Triclinic NiPtAl12 from first principles

NiPtAl12 was modelled from NiCu6 (C2/m; itself made from Cu by substitution) by replacing 50% of the Ni by Pt in an ordered pattern, then replacing Cu by Al.

Method
r2SCAN: meta-GGA DFT (our DFT code), gave the structure
HSE06: hybrid DFT (our DFT code), relaxed for itself
PBEsol: plane-wave DFT (our DFT code), relaxed for itself
PET-OMat-S: machine-learned potential, relaxed for itself

Computing times, on virtual CPUs of a shared AMD EPYC server
Method | k-points | One run
r2SCAN (our DFT code) | 8×8×5 | 2.4 min on 1 CPU
r2SCAN (VASP) | 8×8×5 | not given
PBEsol (our DFT code) | 8×8×5 | 1.8 min on 1 CPU
r2SCAN+rVV10 (our DFT code) | 8×8×5 | 60 s on 2 CPUs
HSE06 (our DFT code) | 8×8×5 | 73 s on 8 CPUs
PET-OMat-S | n/a | under 1 s on 1 CPU
One run is the wall time to compute the 14-atom cell from scratch, at fixed geometry with those k-points, plus any analysis of its bands, orbitals and charges, which differs between methods.

The properties listed below are for a state with no moment on Ni. HSE06 tends to make a metal's bands too wide and its moments too large, so a GGA is often nearer to measurement. The density of states is a broadened average over interpolated bands, and can be 20% or more from the value at the Fermi level itself.

Structure
Triclinic, P-1 (No. 2), with a = 4.789 Å, b = 5.645 Å, c = 8.665 Å, α = 71.1°, β = 88.7°, γ = 73.1°
Pt 1g (0, 1/2, 1/2)
Ni 1b (0, 0, 1/2)
Al 2i (0.394, 0.725, 0.365), 2i (0.395, 0.212, 0.365), 2i (0.838, 0.418, 0.232), 2i (0.160, 0.070, 0.771), 2i (0.281, 0.642, 0.075), 2i (0.278, 0.144, 0.071)

Properties
Property | r2SCAN | HSE06 | PBEsol | PET-OMat-S
Formation energy (eV/atom) | −0.232 | −0.252 | −0.227 | −0.213
Volume per atom (Å³) | 15.10 | 15.32 | 15.21 | 15.46
Bulk modulus (GPa) | n/a | n/a | n/a | 94
Density of states within 0.4 eV of E_F (states/eV per atom) | 0.33 | 0.28 | 0.35 | n/a
Highest phonon at Γ (cm⁻¹) | n/a | n/a | 362 | 355

It has no band gap in r2SCAN. It has none in HSE06 either.

Stability
At 0 K, PBEsol finds no imaginary vibration at the zone centre, though PET-OMat-S finds a vibration that is very soft or unstable.